Tetragonal NaBa2SbO from first principles

This crystal was derived from KBa2SbO (P4/mmm) by replacing K by Na.

We optimised the atoms and lattice with plane-wave HSE06 in VASP, keeping the symmetry. For comparison we relaxed it with r2SCAN (VASP), the machine-learned potential MACE-MPA-0+D3(BJ) and MS1 (VASP).

Computing times, on virtual CPUs of a shared Intel Xeon server
Method | k-points | One run
HSE06 (VASP) | 4×4×5 | 5.1 min on 16 CPUs
r2SCAN (VASP) | 4×4×5 | 88 s on 1 CPU
MS1 (VASP) | 4×4×5 | 72 s on 1 CPU
SCAN (VASP) | 4×4×5 | 97 s on 1 CPU
ωB97X (VASP) | 3×3×3 | 2.6 min on 6 CPUs
MACE-MPA-0+D3(BJ) | n/a | under 1 s on 1 CPU
One run is the wall time to compute the 5-atom cell from scratch, at fixed geometry with those k-points, plus any analysis of its bands, orbitals and charges, which differs between methods. Semilocal runs correct the energies, forces and stresses of ωB97X (VASP) for a coarse k-mesh, and a single run's time leaves them out.

Spin-orbit coupling is left out of the properties listed below, though the crystal holds Sb. MS1 is a meta-GGA “made simple”, with one fitted parameter. MS1 typically makes a semiconductor's gap 0.6 eV too narrow.

data_NaBa2SbO
_symmetry_space_group_name_H-M 'P4/mmm'
_symmetry_Int_Tables_number 123
_cell_length_a 5.383
_cell_length_b 5.383
_cell_length_c 4.926
_cell_angle_alpha 90
_cell_angle_beta 90
_cell_angle_gamma 90
loop_
_atom_site_label
_atom_site_fract_x
_atom_site_fract_y
_atom_site_fract_z
O1 0 0 0.5
Na1 0 0 0
Sb1 0.5 0.5 0
Ba1 0 0.5 0.5

Ba has 2 O at 2.69 and 4 Sb at 3.65 Å.

At 0 K, PBEsol in the program Quantum ESPRESSO finds no imaginary vibration at the zone centre.

Property | HSE06 | r2SCAN | MACE-MPA-0+D3(BJ) | MS1
Band gap (eV) | 0.39 | 0.20 | n/a | 0.14
Formation energy (eV/atom) | −1.626 | −1.750 | −1.593 | −1.599
Volume per atom (Å³) | 28.55 | 28.70 | 28.25 | 28.74
Bulk modulus (GPa) | n/a | n/a | 42 | n/a
Shear modulus (GPa) | n/a | n/a | 27 | n/a
Debye temperature from elasticity (K) | n/a | n/a | 250 | n/a

In HSE06 the valence edge is mainly Sb p; the conduction edge is mainly Ba d and Na s. ωB97X typically makes a semiconductor's gap 4.2 eV too wide. The hybrid ωB97X in the program VASP disagrees on the band gap, giving 4.37 eV.